Relaxed structures: K2TaNbO6

Shear strain was applied to K2TaNbO6 between [001] and [100]. The strain is the decrease of the right angle between them, in hundredths of a radian. Only the atoms relaxed in the strained cells.

K2TaNbO6 (Pmm2), +1.2% shear strain between [001] and [100], relaxed in PBE (VASP) (doubtful: the cells may differ in a second way, such as a distortion that only some of them made, so their differences needn't come from the stated change):
{"group": "Pm", "cell": {"a": 4.012, "b": 8.026, "c": 4.106, "beta": 90.69}, "sites": [["K", "2c", 0.496, 0.2501, 0.4976], ["Nb", "1b", 0.9817, 0.5, 0.016], ["O", "1a", 0.0024, 0, 0.4738], ["O", "1a", 0.5036, 0, 0.978], ["O", "1b", 0.004, 0.5, 0.4693], ["O", "1b", 0.5078, 0.5, 0.9752], ["O", "2c", 0.0059, 0.2501, 0.9773], ["Ta", "1a", 0.9968, 0, 0.0076]]}

K2TaNbO6 (Pmm2), +2.4% shear strain between [001] and [100], relaxed in PBE (VASP) (doubtful: the cells may differ in a second way, such as a distortion that only some of them made, so their differences needn't come from the stated change):
{"group": "Pm", "cell": {"a": 4.013, "b": 8.026, "c": 4.106, "beta": 91.38}, "sites": [["K", "2c", 0.4959, 0.2501, 0.4977], ["Nb", "1b", 0.9821, 0.5, 0.0163], ["O", "1a", 0.0031, 0, 0.4737], ["O", "1a", 0.5034, 0, 0.9778], ["O", "1b", 0.0047, 0.5, 0.4693], ["O", "1b", 0.507, 0.5, 0.9748], ["O", "2c", 0.0057, 0.2501, 0.9773], ["Ta", "1a", 0.9963, 0, 0.0076]]}

K2TaNbO6 (Pmm2), +3.6% shear strain between [001] and [100], relaxed in PBE (VASP) (doubtful: the cells may differ in a second way, such as a distortion that only some of them made, so their differences needn't come from the stated change):
{"group": "Pm", "cell": {"a": 4.013, "b": 8.026, "c": 4.106, "beta": 92.06}, "sites": [["K", "2c", 0.4953, 0.25, 0.4979], ["Nb", "1b", 0.9807, 0.5, 0.0165], ["O", "1a", 0.0039, 0, 0.4738], ["O", "1a", 0.5038, 0, 0.9775], ["O", "1b", 0.0057, 0.5, 0.4695], ["O", "1b", 0.5074, 0.5, 0.9742], ["O", "2c", 0.0064, 0.2502, 0.9774], ["Ta", "1a", 0.9951, 0, 0.0078]]}
